Relaxed structures: Ag3CuNi2Sn2

Biaxial strain was applied to Ag3CuNi2Sn2 in the (001) plane. Positive strain is tensile. Indices refer to the conventional cell of the ordered crystal (Pm). The atoms and the rest of the lattice relaxed, so that the only stress is the imposed one.

Ag3CuNi2Sn2 (Pm), relaxed in PBEsol (VASP):
{"group": "Pm", "cell": {"a": 6.664, "b": 4.257, "c": 8.745, "beta": 90.79}, "sites": [["Ag", "1a", 0.2491, 0, 0.1202], ["Ag", "1a", 0.4712, 0, 0.3958], ["Ag", "1a", 0.5224, 0, 0.8794], ["Ag", "1a", 0.7628, 0, 0.6183], ["Ag", "1b", 0.7497, 0.5, 0.3867], ["Ag", "1b", 0.9659, 0.5, 0.1091], ["Cu", "1a", 0.7432, 0, 0.1745], ["Cu", "1b", 0.0409, 0.5, 0.6139], ["Ni", "1a", 0.2365, 0, 0.6611], ["Ni", "1b", 0.2272, 0.5, 0.8753], ["Ni", "1b", 0.2504, 0.5, 0.336], ["Ni", "1b", 0.7736, 0.5, 0.8245], ["Sn", "1a", 0.0458, 0, 0.3958], ["Sn", "1a", 0.9876, 0, 0.878], ["Sn", "1b", 0.4542, 0.5, 0.6342], ["Sn", "1b", 0.5196, 0.5, 0.097]]}

Ag3CuNi2Sn2 (Pm), relaxed in r2SCAN (VASP):
{"group": "Pm", "cell": {"a": 6.723, "b": 4.288, "c": 8.815, "beta": 90.98}, "sites": [["Ag", "1a", 0.2434, 0, 0.1202], ["Ag", "1a", 0.4702, 0, 0.393], ["Ag", "1a", 0.5261, 0, 0.8835], ["Ag", "1a", 0.7586, 0, 0.6177], ["Ag", "1b", 0.7513, 0.5, 0.3869], ["Ag", "1b", 0.9624, 0.5, 0.1068], ["Cu", "1a", 0.741, 0, 0.1732], ["Cu", "1b", 0.0438, 0.5, 0.6142], ["Ni", "1a", 0.2436, 0, 0.6577], ["Ni", "1b", 0.2275, 0.5, 0.8753], ["Ni", "1b", 0.2448, 0.5, 0.3416], ["Ni", "1b", 0.7787, 0.5, 0.8227], ["Sn", "1a", 0.0447, 0, 0.397], ["Sn", "1a", 0.9941, 0, 0.8707], ["Sn", "1b", 0.4555, 0.5, 0.6379], ["Sn", "1b", 0.5143, 0.5, 0.1016]]}

Ag3CuNi2Sn2 (Pm), -2% biaxial strain in the (001) plane, relaxed in PBEsol (VASP):
{"group": "Pm", "cell": {"a": 6.533, "b": 4.171, "c": 8.99, "beta": 90.59}, "sites": [["Ag", "1a", 0.2495, 0, 0.1239], ["Ag", "1a", 0.4716, 0, 0.4006], ["Ag", "1a", 0.5166, 0, 0.8776], ["Ag", "1a", 0.7656, 0, 0.6214], ["Ag", "1b", 0.7532, 0.5, 0.3839], ["Ag", "1b", 0.9639, 0.5, 0.1048], ["Cu", "1a", 0.7417, 0, 0.1822], ["Cu", "1b", 0.0377, 0.5, 0.6155], ["Ni", "1a", 0.2332, 0, 0.6616], ["Ni", "1b", 0.2295, 0.5, 0.8735], ["Ni", "1b", 0.2498, 0.5, 0.3251], ["Ni", "1b", 0.7713, 0.5, 0.8254], ["Sn", "1a", 0.0472, 0, 0.3988], ["Sn", "1a", 0.9891, 0, 0.8797], ["Sn", "1b", 0.457, 0.5, 0.6337], ["Sn", "1b", 0.5229, 0.5, 0.0923]]}

Ag3CuNi2Sn2 (Pm), -1% biaxial strain in the (001) plane, relaxed in PBEsol (VASP):
{"group": "Pm", "cell": {"a": 6.599, "b": 4.214, "c": 8.862, "beta": 90.71}, "sites": [["Ag", "1a", 0.2492, 0, 0.1222], ["Ag", "1a", 0.4714, 0, 0.3982], ["Ag", "1a", 0.5197, 0, 0.8787], ["Ag", "1a", 0.7644, 0, 0.6199], ["Ag", "1b", 0.7513, 0.5, 0.3853], ["Ag", "1b", 0.9649, 0.5, 0.107], ["Cu", "1a", 0.7422, 0, 0.1779], ["Cu", "1b", 0.0396, 0.5, 0.6144], ["Ni", "1a", 0.235, 0, 0.6614], ["Ni", "1b", 0.2285, 0.5, 0.8744], ["Ni", "1b", 0.25, 0.5, 0.331], ["Ni", "1b", 0.7726, 0.5, 0.8249], ["Sn", "1a", 0.0462, 0, 0.3971], ["Sn", "1a", 0.9886, 0, 0.8789], ["Sn", "1b", 0.4556, 0.5, 0.6339], ["Sn", "1b", 0.521, 0.5, 0.095]]}

Ag3CuNi2Sn2 (Pm), +1% biaxial strain in the (001) plane, relaxed in PBEsol (VASP):
{"group": "Pm", "cell": {"a": 6.733, "b": 4.299, "c": 8.629, "beta": 90.83}, "sites": [["Ag", "1a", 0.2487, 0, 0.1178], ["Ag", "1a", 0.4708, 0, 0.3931], ["Ag", "1a", 0.525, 0, 0.8802], ["Ag", "1a", 0.7606, 0, 0.6167], ["Ag", "1b", 0.7483, 0.5, 0.3884], ["Ag", "1b", 0.9669, 0.5, 0.1112], ["Cu", "1a", 0.7445, 0, 0.1715], ["Cu", "1b", 0.042, 0.5, 0.6137], ["Ni", "1a", 0.2386, 0, 0.661], ["Ni", "1b", 0.226, 0.5, 0.8764], ["Ni", "1b", 0.2509, 0.5, 0.3403], ["Ni", "1b", 0.7742, 0.5, 0.8244], ["Sn", "1a", 0.0456, 0, 0.3949], ["Sn", "1a", 0.9865, 0, 0.8766], ["Sn", "1b", 0.453, 0.5, 0.6348], ["Sn", "1b", 0.5184, 0.5, 0.099]]}

Ag3CuNi2Sn2 (Pm), +2% biaxial strain in the (001) plane, relaxed in PBEsol (VASP):
{"group": "Pm", "cell": {"a": 6.799, "b": 4.341, "c": 8.518, "beta": 90.87}, "sites": [["Ag", "1a", 0.2486, 0, 0.1152], ["Ag", "1a", 0.47, 0, 0.391], ["Ag", "1a", 0.5279, 0, 0.8809], ["Ag", "1a", 0.7586, 0, 0.6149], ["Ag", "1b", 0.7463, 0.5, 0.39], ["Ag", "1b", 0.9678, 0.5, 0.1134], ["Cu", "1a", 0.7458, 0, 0.1695], ["Cu", "1b", 0.0431, 0.5, 0.613], ["Ni", "1a", 0.2406, 0, 0.6609], ["Ni", "1b", 0.2241, 0.5, 0.8774], ["Ni", "1b", 0.2519, 0.5, 0.3441], ["Ni", "1b", 0.7754, 0.5, 0.8241], ["Sn", "1a", 0.0456, 0, 0.3939], ["Sn", "1a", 0.9852, 0, 0.8754], ["Sn", "1b", 0.4519, 0.5, 0.6359], ["Sn", "1b", 0.5173, 0.5, 0.1004]]}

Ag3CuNi2Sn2 (Pm), +2% biaxial strain in the (001) plane, relaxed in r2SCAN (VASP):
{"group": "Pm", "cell": {"a": 6.858, "b": 4.373, "c": 8.591, "beta": 90.94}, "sites": [["Ag", "1a", 0.2387, 0, 0.1147], ["Ag", "1a", 0.4691, 0, 0.3846], ["Ag", "1a", 0.5307, 0, 0.8874], ["Ag", "1a", 0.7486, 0, 0.6145], ["Ag", "1b", 0.7508, 0.5, 0.3906], ["Ag", "1b", 0.9636, 0.5, 0.1092], ["Cu", "1a", 0.7483, 0, 0.1697], ["Cu", "1b", 0.0464, 0.5, 0.6155], ["Ni", "1a", 0.2509, 0, 0.6577], ["Ni", "1b", 0.2269, 0.5, 0.8777], ["Ni", "1b", 0.2455, 0.5, 0.3489], ["Ni", "1b", 0.7789, 0.5, 0.8218], ["Sn", "1a", 0.0451, 0, 0.3981], ["Sn", "1a", 0.9916, 0, 0.8653], ["Sn", "1b", 0.4531, 0.5, 0.638], ["Sn", "1b", 0.5117, 0.5, 0.1062]]}

Ag3CuNi2Sn2 (Pm), +2% biaxial strain in the (001) plane, other dimensions held, relaxed in PBEsol (VASP):
{"group": "Pm", "cell": {"a": 6.799, "b": 4.341, "c": 8.744, "beta": 90.8}, "sites": [["Ag", "1a", 0.2445, 0, 0.1177], ["Ag", "1a", 0.4684, 0, 0.3931], ["Ag", "1a", 0.5284, 0, 0.8835], ["Ag", "1a", 0.7578, 0, 0.6161], ["Ag", "1b", 0.7495, 0.5, 0.3886], ["Ag", "1b", 0.9624, 0.5, 0.1083], ["Cu", "1a", 0.7436, 0, 0.176], ["Cu", "1b", 0.0464, 0.5, 0.6125], ["Ni", "1a", 0.2438, 0, 0.6626], ["Ni", "1b", 0.224, 0.5, 0.8759], ["Ni", "1b", 0.2466, 0.5, 0.3366], ["Ni", "1b", 0.7789, 0.5, 0.8198], ["Sn", "1a", 0.0477, 0, 0.3979], ["Sn", "1a", 0.9881, 0, 0.8734], ["Sn", "1b", 0.4542, 0.5, 0.6371], ["Sn", "1b", 0.5157, 0.5, 0.1008]]}
